Magnetic moments of Er3Co2Si3 (Cmcm)

The starting structure is Materials Project mp-1212859.

VASP relaxed the atoms and the lattice in PBE, with PBE PAW potentials (Si, Co, Er_3), a 520 eV cutoff, Gaussian smearing of 0.1 eV and 7×7×2 k-points along the computed cell's own vectors. The spins are collinear and spin–orbit coupling is left out, so no moment has an orbital part. An atom's moment is the part within a sphere round it, so the atoms' moments needn't add up to the cell's. In a test, a search of spin orders like the one below ended with antiparallel spins for three in four known antiferromagnets, and with parallel ones for seven in eight ferromagnets.

Computing times, on virtual CPUs of a shared Intel Xeon server
Method | k-points | Work | Runs | Total CPU time
PBE (VASP) | 7×7×2 | 1 cell of 16 atoms, relaxed | 6 | 3.7 h
A total includes any relaxation, mostly from another method's geometry, and further runs for band edges, spin states, other properties or references, whose cells and meshes can differ.

The 4f electrons of Er are frozen in the core, as in Er³⁺, so no computed moment includes theirs. By Hund's rules the free ion has 9 μB, from spin and orbit together, and a crystal's field can lower that. The PBE formation energy is against the pure elements, each relaxed by the same method, and has no fitted corrections. In a test on known compounds, such values lay typically 0.05 eV per atom from measured enthalpies, and over 0.18 in one case of ten. It doesn't show whether the crystal is stable against other compounds.

The crystal is orthorhombic (Cmcm). Its 16-atom cell in extended XYZ format, in Å:
16
Lattice="2.0389 -5.151 0 2.0389 5.151 0 0 0 13.4882" pbc="T T T"
Si 2.039 1.733 3.372
Si 2.039 -1.733 10.116
Si 2.039 -1.232 0.536
Si 2.039 1.232 12.952
Si 2.039 1.232 7.28
Si 2.039 -1.232 6.208
Co 2.039 -2.957 7.853
Co 2.039 2.957 5.635
Co 2.039 2.957 1.109
Co 2.039 -2.957 12.379
Er 2.039 -1.423 3.372
Er 2.039 1.423 10.116
Er 2.039 -4.314 1.508
Er 2.039 4.314 11.98
Er 2.039 4.314 8.252
Er 2.039 -4.314 5.236

Spin moments in μB, without the 4f electrons of Er, in the same order of atoms:
PBE: 0.00 0.00 0.01 0.01 0.01 0.01 0.36 0.36 0.36 0.36 −0.02 −0.02 0.00 0.00 0.00 0.00

Net spin moment of the 16-atom cell, without the 4f electrons of Er: PBE gives 1.46 μB
Formation energy: PBE gives −0.765 eV/atom
Volume: PBE gives 17.71 Å³ per atom

In PBE the state given has parallel spins, and no gap or one of under 0.1 eV. Its spins started with sizes of 2.5 μB on Co. The crystal was first relaxed from a start with parallel spins, and two other patterns of signs were then tried at that geometry. The first state is the one given. The nearest other had antiparallel spins that cancel, and lay within 1 meV per atom of Co of it, above or below. So small a difference leaves the true order open. The relaxation kept the symmetry of the atoms and their starting spins. Any distortions of under 0.02 Å were then averaged out.